Relaxed structures: Zr3ZnIn2

One point defect at a time was put into Zr3ZnIn2: Zn vacancy; O interstitial; H interstitial. The perfect cell has 24 atoms. Its lattice was held, and the atoms relaxed.

A neutral Zn vacancy in Zr3ZnIn2 (P4/mmm), 24-atom cell, relaxed in r2SCAN:
{"group": "I4/mmm", "cell": {"a": 6.239, "c": 25.515}, "sites": [["In", "4e", 0, 0, 0.1615], ["In", "4e", 0, 0, 0.3389], ["In", "8g", 0, 0.5, 0.1612], ["Zn", "2a", 0, 0, 0], ["Zn", "4c", 0, 0.5, 0], ["Zr", "8f", 0.25, 0.25, 0.25], ["Zr", "16m", 0.2487, 0.2487, 0.4284]]}

A neutral Zn vacancy in Zr3ZnIn2 (P4/mmm), 24-atom cell, relaxed in PBEsol:
{"group": "I4/mmm", "cell": {"a": 6.166, "c": 25.316}, "sites": [["In", "4e", 0, 0, 0.1613], ["In", "4e", 0, 0, 0.3387], ["In", "8g", 0, 0.5, 0.1612], ["Zn", "2a", 0, 0, 0], ["Zn", "4c", 0, 0.5, 0], ["Zr", "8f", 0.25, 0.25, 0.25], ["Zr", "16m", 0.2478, 0.2478, 0.4284]]}

A neutral O interstitial in Zr3ZnIn2 (P4/mmm), 24-atom cell, relaxed in r2SCAN:
{"group": "I4mm", "cell": {"a": 6.239, "c": 25.515}, "sites": [["In", "2a", 0, 0, 0.159], ["In", "2a", 0, 0, 0.3242], ["In", "2a", 0, 0, 0.6581], ["In", "2a", 0, 0, 0.8343], ["In", "4b", 0, 0.5, 0.1588], ["In", "4b", 0, 0.5, 0.3336], ["O", "2a", 0, 0, 0.4238], ["Zn", "2a", 0, 0, 0.5051], ["Zn", "2a", 0, 0, 0.9962], ["Zn", "4b", 0, 0.5, 0.4964], ["Zr", "8c", 0.2475, 0.2475, 0.0716], ["Zr", "8c", 0.2481, 0.2481, 0.7449], ["Zr", "8c", 0.249, 0.249, 0.9233]]}

A neutral O interstitial in Zr3ZnIn2 (P4/mmm), 24-atom cell, relaxed in PBEsol:
{"group": "I4mm", "cell": {"a": 6.166, "c": 25.316}, "sites": [["In", "2a", 0, 0, 0.1592], ["In", "2a", 0, 0, 0.3242], ["In", "2a", 0, 0, 0.6582], ["In", "2a", 0, 0, 0.8341], ["In", "4b", 0, 0.5, 0.1588], ["In", "4b", 0, 0.5, 0.3335], ["O", "2a", 0, 0, 0.4239], ["Zn", "2a", 0, 0, 0.5053], ["Zn", "2a", 0, 0, 0.9963], ["Zn", "4b", 0, 0.5, 0.4965], ["Zr", "8c", 0.2474, 0.2474, 0.0719], ["Zr", "8c", 0.2479, 0.2479, 0.7449], ["Zr", "8c", 0.2489, 0.2489, 0.9229]]}

A neutral H interstitial in Zr3ZnIn2 (P4/mmm), 24-atom cell, relaxed in r2SCAN:
{"group": "I4/mmm", "cell": {"a": 6.239, "c": 25.515}, "sites": [["H", "2b", 0, 0, 0.5], ["In", "4e", 0, 0, 0.0874], ["In", "4e", 0, 0, 0.4079], ["In", "8g", 0, 0.5, 0.0875], ["Zn", "4d", 0, 0.5, 0.25], ["Zn", "4e", 0, 0, 0.2501], ["Zr", "8h", 0.2493, 0.2493, 0.5], ["Zr", "16m", 0.2488, 0.2488, 0.1768]]}

A neutral H interstitial in Zr3ZnIn2 (P4/mmm), 24-atom cell, relaxed in PBEsol:
{"group": "I4/mmm", "cell": {"a": 6.166, "c": 25.316}, "sites": [["H", "2b", 0, 0, 0.5], ["In", "4e", 0, 0, 0.0875], ["In", "4e", 0, 0, 0.408], ["In", "8g", 0, 0.5, 0.0875], ["Zn", "4d", 0, 0.5, 0.25], ["Zn", "4e", 0, 0, 0.2502], ["Zr", "8h", 0.2495, 0.2495, 0.5], ["Zr", "16m", 0.2488, 0.2488, 0.1768]]}
